Relaxed structures: NaZnSb

In NaZnSb, every Sb atom was replaced by P, As or Bi. Each began in the structure of NaZnSb, and the atoms and the lattice relaxed within its symmetry.

NaZnAs (P63mc), relaxed in PBEsol (VASP):
{"group": "P6_3mc", "cell": {"a": 4.266, "c": 7.161}, "sites": [["As", "2b", "1/3", "2/3", 0.7806], ["Na", "2a", 0, 0, 0.4891], ["Zn", "2b", "1/3", "2/3", 0.1921]]}

NaZnBi (P63mc), held on the lattice of NaZnSb, relaxed in PBEsol (VASP):
{"group": "P6_3mc", "cell": {"a": 4.569, "c": 7.356}, "sites": [["Bi", "2b", "1/3", "2/3", 0.7836], ["Na", "2a", 0, 0, 0.0026], ["Zn", "2b", "1/3", "2/3", 0.1756]]}
